Computed properties of ScNbP2Cl2 (P-6m2)

This crystal was modelled from BiTaAs2Cl2 (P-6m2; itself made from MoSe2 by substitution) by replacing Ta by Nb, then replacing Bi by Sc, then replacing As by P.

VASP relaxed the cell in PBE+D3(BJ), with PBE PAW potentials (P, Cl, Sc_sv, Nb_sv), a 450 eV cutoff, Gaussian smearing of 0.1 eV.

Computing times, on virtual CPUs of a shared server
Method | k-points | One run
PBE+D3(BJ) (VASP) | 14×14×3 | 80 s on 1 CPU
MS2 (VASP) | 14×14×3 | 17 min on 1 CPU
One run is the wall time to compute the 6-atom cell from scratch, at fixed geometry with those k-points, plus any analysis of its bands, orbitals and charges, which differs between methods.

A machine-learned potential finds that this structure, once disturbed, distorts and gains at least 268 meV per atom. The density of states is a broadened average over interpolated bands, and can be 20% or more from the value at the Fermi level itself. The formation energy's elemental references include orthorhombic P.

data_ScNbP2Cl2
_symmetry_space_group_name_H-M 'P-6m2'
_symmetry_Int_Tables_number 187
_cell_length_a 3.112
_cell_length_b 3.112
_cell_length_c 13.474
_cell_angle_alpha 90
_cell_angle_beta 90
_cell_angle_gamma 120
loop_
_atom_site_label
_atom_site_fract_x
_atom_site_fract_y
_atom_site_fract_z
Cl1 0.6667 0.3333 0.1315
P1 0.3333 0.6667 0.353
Nb1 0.3333 0.6667 0
Sc1 0.6667 0.3333 0.5

Method | Formation energy (eV/atom) | Volume per atom (Å³) | Density of states at E_F (states/eV per atom)
PBE+D3(BJ) | −0.537 | 18.84 | 0.58

It has no band gap in PBE+D3(BJ), and the states at the Fermi level are mainly Nb d, Sc d and P p.